Relaxed structures: TaWS4

In a sheet of TaWS4, every S atom was replaced by O, Se or Te. Each began in the structure of TaWS4, and the atoms and the in-plane lattice relaxed within its symmetry.

A sheet of TaWO4, relaxed in PBE (Quantum ESPRESSO):
6
Lattice="0 -5.0503 0 2.9062 0 0 0 0 15.5736" pbc="T T F"
O 1.453 -4.19 6.588
O 0 -1.706 6.591
Ta 0 -5.034 7.787
W 1.453 -2.534 7.787
O 1.453 -4.19 8.986
O 0 -1.706 8.983

A sheet of TaWSe4, held on the lattice of TaWS4, relaxed in PBE (Quantum ESPRESSO):
6
Lattice="0 -5.6849 0 3.2716 0 0 0 0 16.1596" pbc="T T F"
Se 1.636 -4.725 6.314
Se 0 -1.91 6.392
Ta 0 -5.628 8.08
W 1.636 -2.893 8.08
Se 1.636 -4.725 9.846
Se 0 -1.91 9.767
